Relaxed structures: Ti

In pure Ti, one Ti atom in 36 was replaced by Nb or Mo. All runs used one cell of 36 atoms, in which the atoms and the lattice relaxed.

Mo substituting for Ti in Ti (P63/mmc), 1 in 36, relaxed in PBE (Quantum ESPRESSO):
{"group": "P-6m2", "cell": {"a": 8.79, "c": 9.321}, "sites": [["Mo", "1a", 0, 0, 0], ["Ti", "1b", 0, 0, 0.5], ["Ti", "1c", "1/3", "2/3", 0], ["Ti", "1d", "1/3", "2/3", 0.5], ["Ti", "1e", "2/3", "1/3", 0], ["Ti", "1f", "2/3", "1/3", 0.5], ["Ti", "6l", 0.3324, 0.0016, 0], ["Ti", "6m", 0.0003, 0.3344, 0.5], ["Ti", "6n", 0.1099, 0.2198, 0.2497], ["Ti", "6n", 0.1118, 0.5559, 0.2487], ["Ti", "6n", 0.446, 0.223, 0.2504]]}
